Orthorhombic AuAgSn4 from first principles

AuAgSn4 was built from AuCuSn4 (P4/mmm) by replacing Cu by Ag, then rearranging the Ag and Au atoms into a pattern of space group Imma.

r2SCAN: meta-GGA DFT (VASP), gave the structure
PBEsol: plane-wave DFT (VASP), relaxed for itself
PET-OMat-S: machine-learned potential, relaxed for itself

Computing times, on virtual CPUs of a shared AMD EPYC server
Method | k-points | One run
r2SCAN (VASP) | 5×5×5 | 5.6 min on 16 CPUs
PBEsol (VASP) | 5×5×5 | 3.7 min on 12 CPUs
PET-OMat-S | n/a | under 1 s on 1 CPU
One run is the wall time to compute the 24-atom cell from scratch, at fixed geometry with those k-points, plus any analysis of its bands, orbitals and charges, which differs between methods.

The density of states is a broadened average over interpolated bands, and can be 20% or more from the value at the Fermi level itself. A review of the runs doubts the density of states from PBEsol (VASP), as the cell may not be fully relaxed.

data_AuAgSn4
_symmetry_space_group_name_H-M 'Imma'
_symmetry_Int_Tables_number 74
_cell_length_a 8.997
_cell_length_b 13.394
_cell_length_c 10.104
_cell_angle_alpha 90
_cell_angle_beta 90
_cell_angle_gamma 90
loop_
_atom_site_label
_atom_site_fract_x
_atom_site_fract_y
_atom_site_fract_z
Ag1 0.25 0.25 0.75
Ag2 0 0 0
Au1 0.25 0.25 0.25
Sn1 0 0.115 0.7498
Sn2 0.2482 0.1338 0.501
Sn3 0 0.1174 0.2496
Au2 0 0 0.5

Formation energy (eV/atom): r2SCAN gives 0.044, PBEsol gives −0.075, PET-OMat-S gives −0.054
Volume per atom (Å³): r2SCAN gives 25.37, PBEsol gives 24.79, PET-OMat-S gives 26.09
Bulk modulus (GPa): PET-OMat-S gives 52
Density of states within 0.4 eV of E_F (states/eV per atom): r2SCAN gives 0.41, PBEsol gives 0.47

It has no band gap in r2SCAN.

At 0 K, PET-OMat-S finds no imaginary vibration at the zone centre. In r2SCAN it is unstable against its elements.